Mn2Co2Ni3 (Cmmm)

This crystal was modelled from Fe2Co2Ni3 (Cmmm) by replacing Fe by Mn.

How was it computed?
Structure relaxed by r2SCAN in our DFT code. Also run on that structure: the hybrid HSE06 (our DFT code). Relaxed separately: PBEsol (our DFT code).

Computing times, on virtual CPUs of a shared AMD EPYC server
Method | k-points | One run
r2SCAN (our DFT code) | 15×9×9 | 2.7 min on 2 CPUs
r2SCAN (VASP) | 15×9×9 | not given
PBEsol (our DFT code) | 15×9×9 | 2.7 min on 1 CPU
HSE06 (our DFT code) | 12×7×7 | 75 s on 16 CPUs
PBEsol+DMFT (w2dynamics) | 14×10×10 | not given
One run is the wall time to compute the 7-atom cell from scratch, at fixed geometry with those k-points, plus any analysis of its bands, orbitals and charges, which differs between methods. DMFT's k-points and times are for primitive cells, which can have fewer atoms, and one run covers its bands and all the iterations of its loop.

A machine-learned potential finds that this structure, once disturbed, distorts and gains at least 65 meV per atom. r2SCAN tends to overstate a metal's moments. The formation energy's elemental references include antiferromagnetic fcc Mn. HSE06 tends to make a metal's bands too wide and its moments too large, so a GGA is often nearer to measurement. The density of states is a broadened average over interpolated bands, and can be 20% or more from the value at the Fermi level itself. Bulk Mn2Co2Ni3 was computed with parallel spins. At its relaxed geometry under PBEsol, the lower of two antiparallel starts ends about 50 meV per magnetic atom lower, so the moment, gap and stability given are not the ground state's. That test may not hold for r2SCAN, which finds much larger moments.

Where are the atoms?
The crystal is orthorhombic (Cmmm). Its primitive cell in POSCAR format:
Mn2Co2Ni3
1.0
0 0 -2.5166
-3.7569 0 0
-1.8785 8.6071 0
Mn Co Ni
2 2 3
Direct
0 0.9245 0.1511
0 0.0755 0.8489
0 0.7842 0.4316
0 0.2158 0.5684
0.5 0.5 0
0.5 0.6513 0.6973
0.5 0.3487 0.3027

What does the calculation predict?
Formation energy (eV/atom): r2SCAN gives −0.032, PBEsol gives 0.084
Spin moment per atom (μB): r2SCAN gives 1.81, HSE06 gives 1.94, PBEsol gives 1.13
Volume per atom (Å³): r2SCAN gives 11.63, PBEsol gives 10.59
Density of states at E_F (states/eV per atom): r2SCAN gives 0.56, HSE06 gives 0.38, PBEsol gives 1.22

It has no band gap in r2SCAN, and the states at the Fermi level are mainly Ni d and Co d. It has none in HSE06 either. RPA@PBEsol in the program VASP has no result, as its orbitals don't keep the cell's spin state. Dynamical mean-field theory (PBEsol+DMFT in w2dynamics; U = 7.3 eV and J = 0.88 eV on Co d; U = 6 eV and J = 0.76 eV on Mn d; U = 8.5 eV and J = 0.93 eV on Ni d) describes the paramagnet at 600 K. Such results depend on U and J. The paramagnet is a bad metal, in which d electrons of Mn scatter too strongly to form quasiparticles, so it has no mass enhancement. It has unscreened d moments of up to 3.4 μB.

What is known of its stability?
At 0 K, the machine-learned potential SevenNet-0 finds a vibration that is very soft or unstable.